Relaxed structures: ZrSiO4

A uniaxial stress strained ZrSiO4 along [001]. Positive strain is tensile. The atoms and the rest of the lattice relaxed, so that the only stress is the imposed one.

ZrSiO4 (I41/amd), -0.75% uniaxial strain along [001], relaxed in PBEsol (VASP):
{"group": "I4_1/amd", "origin": 2, "cell": {"a": 6.634, "c": 5.941}, "sites": [["O", "16h", 0, 0.0655, 0.6937], ["Si", "4a", 0, 0.25, 0.875], ["Zr", "4b", 0, 0.25, 0.375]]}

ZrSiO4 (I41/amd), +0.75% uniaxial strain along [001], relaxed in PBEsol (VASP):
{"group": "I4_1/amd", "origin": 2, "cell": {"a": 6.602, "c": 6.031}, "sites": [["O", "16h", 0, 0.0653, 0.6943], ["Si", "4a", 0, 0.25, 0.875], ["Zr", "4b", 0, 0.25, 0.375]]}

ZrSiO4 (I41/amd), +1.5% uniaxial strain along [001], relaxed in PBEsol (VASP):
{"group": "I4_1/amd", "origin": 2, "cell": {"a": 6.587, "c": 6.076}, "sites": [["O", "16h", 0, 0.0652, 0.6947], ["Si", "4a", 0, 0.25, 0.875], ["Zr", "4b", 0, 0.25, 0.375]]}

ZrSiO4 (I41/amd), +1.5% uniaxial strain along [001], other dimensions held, relaxed in PBEsol (VASP):
{"group": "I4_1/amd", "origin": 2, "cell": {"a": 6.618, "c": 6.076}, "sites": [["O", "16h", 0, 0.0656, 0.6945], ["Si", "4a", 0, 0.25, 0.875], ["Zr", "4b", 0, 0.25, 0.375]]}
